Relaxed structures: Ni3V2O8

In Ni3V2O8, one O atom in 16 (site 2 of 3) was replaced by N or F. All runs used one cell of 26 atoms, in which the atoms and the lattice relaxed.

N substituting for O (site 2 of 3) in Ni3V2O8 (Cmce), 1 in 16, spin-polarized, relaxed in r2SCAN:
26
Lattice="-5.8576 0 0 -2.9288 5.6679 0.0187 0 -0.027 -8.196" pbc="T T T"
O -4.314 1.305 -8.162
O -1.543 1.305 -8.162
Ni -2.929 5.627 -8.175
V -5.858 4.225 -7.22
N -5.858 2.717 -6.301
Ni -4.405 1.483 -6.159
Ni -1.453 1.483 -6.159
O -2.929 5.621 -6.163
O -2.929 0.034 -6.09
O -2.929 2.78 -5.991
V -2.929 4.232 -5.045
Ni -2.929 -0.003 -4.105
O -4.475 1.352 -4.131
O -1.383 1.352 -4.131
O -7.406 4.318 -4.054
O -4.309 4.318 -4.054
V -5.858 1.41 -3.135
O -5.858 2.849 -2.196
O -2.929 0.004 -2.083
O -5.858 0.005 -2.016
Ni -7.323 4.185 -2.026
Ni -4.393 4.185 -2.026
O -2.929 2.847 -1.883
V -2.929 1.4 -0.961
O -7.264 4.309 0.002
O -4.451 4.309 0.002

N substituting for O (site 2 of 3) in Ni3V2O8 (Cmce), 1 in 16, spin-polarized, relaxed in PBEsol:
26
Lattice="-5.7893 0 0 -2.8947 5.6348 0.0178 0 -0.0258 -8.14" pbc="T T T"
O -4.29 1.293 -8.085
O -1.5 1.293 -8.085
Ni -2.895 5.594 -8.121
V -5.789 4.186 -7.175
N -5.789 2.678 -6.244
Ni -4.362 1.48 -6.12
Ni -1.427 1.48 -6.12
O -2.895 5.579 -6.13
O -2.895 0.022 -6.044
O -2.895 2.75 -5.964
V -2.895 4.2 -5.001
Ni -2.895 -0.003 -4.079
O -4.4 1.339 -4.125
O -1.389 1.339 -4.125
O -7.296 4.301 -4.003
O -4.283 4.301 -4.003
V -5.789 1.408 -3.121
O -5.789 2.849 -2.167
O -2.895 0.009 -2.075
O -5.789 0.009 -1.997
Ni -7.236 4.162 -2.012
Ni -4.342 4.162 -2.012
O -2.895 2.852 -1.88
V -2.895 1.399 -0.944
O -7.198 4.295 -0.023
O -4.381 4.295 -0.023

N substituting for O (site 2 of 3) in Ni3V2O8 (Cmce), 1 in 16, spin-polarized, relaxed in r2SCAN+rVV10:
26
Lattice="-5.8351 0 0 -2.9175 5.6489 0.0187 0 -0.0271 -8.165" pbc="T T T"
O -4.305 1.306 -8.131
O -1.53 1.306 -8.131
Ni -2.918 5.608 -8.144
V -5.835 4.209 -7.192
N -5.835 2.71 -6.265
O -2.918 0.036 -6.069
Ni -4.388 1.478 -6.135
Ni -1.447 1.478 -6.135
O -2.918 5.606 -6.137
O -2.918 2.772 -5.982
V -2.918 4.215 -5.026
Ni -2.918 -0.003 -4.089
O -4.449 1.353 -4.115
O -1.386 1.353 -4.115
O -7.37 4.298 -4.039
O -4.3 4.298 -4.039
V -5.835 1.408 -3.122
O -5.835 2.837 -2.173
O -2.918 0 -2.073
O -5.835 0.002 -2.011
Ni -7.294 4.17 -2.018
Ni -4.376 4.17 -2.018
O -2.918 2.836 -1.892
V -2.918 1.398 -0.957
O -7.244 4.288 0.002
O -4.426 4.288 0.002

F substituting for O (site 2 of 3) in Ni3V2O8 (Cmce), 1 in 16, spin-polarized, relaxed in r2SCAN (doubtful):
26
Lattice="-5.8977 0 0 -2.9489 5.7044 -0.0578 0 0.0826 -8.2012" pbc="T T T"
O -4.344 1.484 -8.171
O -1.554 1.484 -8.171
V -5.898 4.355 -7.405
F -5.898 2.877 -6.186
O -5.898 5.733 -6.161
O -2.949 5.756 -6.24
Ni -4.374 1.455 -6.142
Ni -1.524 1.455 -6.142
O -2.949 2.861 -6.025
V -2.949 4.329 -5.129
Ni -5.898 5.714 -4.165
O -4.508 1.373 -4.124
O -1.39 1.373 -4.124
O -7.461 4.379 -4.142
O -4.334 4.379 -4.142
V -5.898 1.452 -3.14
O -5.898 2.921 -2.239
O -2.949 0.051 -2.075
Ni -7.378 4.255 -2.111
Ni -4.417 4.255 -2.111
O -5.898 0.049 -2.027
O -2.949 2.895 -1.912
V -2.949 1.462 -0.966
O -7.337 4.407 -0.107
O -4.459 4.407 -0.107
Ni -5.898 0.028 -0.003

F substituting for O (site 2 of 3) in Ni3V2O8 (Cmce), 1 in 16, spin-polarized, relaxed in PBEsol:
26
Lattice="-5.8168 0 0 -2.9084 5.7159 -0.0503 0 0.0727 -8.1361" pbc="T T T"
O -4.298 1.456 -8.08
O -1.519 1.456 -8.08
V -5.817 4.376 -7.289
F -5.817 2.902 -6.189
O -2.908 5.756 -6.198
Ni -4.31 1.435 -6.08
Ni -1.507 1.435 -6.08
O -5.817 5.702 -6.148
O -2.908 2.835 -5.97
V -2.908 4.323 -5.083
O -4.425 1.361 -4.108
O -1.392 1.361 -4.108
O -7.329 4.401 -4.094
O -4.305 4.401 -4.094
Ni -5.817 5.75 -4.098
V -5.817 1.453 -3.109
O -5.817 2.938 -2.213
O -2.908 0.046 -2.061
Ni -7.274 4.258 -2.097
Ni -4.36 4.258 -2.097
O -5.817 0.038 -2
O -2.908 2.928 -1.894
V -2.908 1.471 -0.958
O -7.208 4.415 -0.108
O -4.426 4.415 -0.108
Ni -5.817 0.045 -0.015

F substituting for O (site 2 of 3) in Ni3V2O8 (Cmce), 1 in 16, spin-polarized, relaxed in r2SCAN+rVV10:
26
Lattice="-5.8776 0 0 -2.9388 5.6755 -0.0512 0 0.0729 -8.1811" pbc="T T T"
O -4.337 1.467 -8.15
O -1.541 1.467 -8.15
V -5.878 4.322 -7.41
O 0 0.055 -6.164
F -5.878 2.868 -6.153
Ni -4.363 1.446 -6.121
Ni -1.515 1.446 -6.121
O -5.878 5.711 -6.13
O -2.939 2.847 -6.018
V -2.939 4.303 -5.11
O -4.485 1.373 -4.11
O -1.392 1.373 -4.11
O -7.43 4.348 -4.122
O -4.325 4.348 -4.122
Ni -5.878 5.685 -4.14
V -5.878 1.447 -3.13
O -5.878 2.902 -2.211
O -2.939 0.039 -2.067
Ni -7.359 4.225 -2.104
Ni -4.396 4.225 -2.104
O -5.878 0.042 -2.024
O -2.939 2.868 -1.928
V -2.939 1.451 -0.962
O -7.341 4.361 -0.105
O -4.414 4.361 -0.105
Ni -5.878 0.036 -0.008
